Mg3ZnGe2O8 (P-3m1)

This crystal was modelled from Mg3ZnSi2O8 (P-3m1; itself made from Mg2SiO4 by substitution) by replacing Si by Ge.

How was it computed?
The geometry is from PBEsol (VASP, 520 eV cutoff) under symmetry constraints. Single-point runs followed with the hybrid HSE06@PBE (GPAW). Values from the machine-learned potential MACE-MPA-0+D3(BJ) follow a separate relaxation.

Computing times, on virtual CPUs of a shared Intel Xeon server
Method | k-points | One run
PBEsol (VASP) | 6×6×6 | not given
mBJ (VASP) | 6×6×6 | not given
HSE06@PBE (GPAW) | 3×3×3 | 3.6 min on 4 CPUs
MACE-MPA-0+D3(BJ) | n/a | under 1 s on 1 CPU
One run is the wall time to compute the 14-atom cell from scratch, at fixed geometry with those k-points, plus any analysis of its bands, orbitals and charges, which differs between methods.

Where are the atoms?
The crystal is trigonal (P-3m1). Its primitive cell in POSCAR format:
Mg3ZnGe2O8
1.0
5.9895 0 0
-2.9948 5.1871 0
0 0 4.961
O Mg Ge Zn
8 3 2 1
Direct
0.3333 0.6667 0.2904
0.8186 0.1814 0.2313
0.6667 0.3333 0.7096
0.8186 0.6372 0.2313
0.3628 0.1814 0.2313
0.1814 0.8186 0.7687
0.1814 0.3628 0.7687
0.6372 0.8186 0.7687
0.5 0 0.5
0 0.5 0.5
0.5 0.5 0.5
0.3333 0.6667 0.9401
0.6667 0.3333 0.0599
0 0 0

What is known of its stability?
At 0 K, PBEsol finds no imaginary vibration at the zone centre.

What does the calculation predict?
Property | Method and value
Band gap (eV) | PBEsol gives 2.80, HSE06@PBE gives 4.75
Formation energy (eV/atom) | PBEsol gives −2.161, MACE-MPA-0+D3(BJ) gives −2.284
Volume per atom (Å³) | PBEsol gives 11.01, MACE-MPA-0+D3(BJ) gives 11.14
Mean static permittivity | PBEsol gives 10.3
Bulk modulus (GPa) | PBEsol gives 121, MACE-MPA-0+D3(BJ) gives 117
Harmonic-mean electron mass (m_e) | PBEsol gives 0.320

In PBEsol the gap is indirect; the valence edge is mainly O p. mBJ in the program VASP disagrees on the harmonic-mean electron mass, giving 0.464 m_e.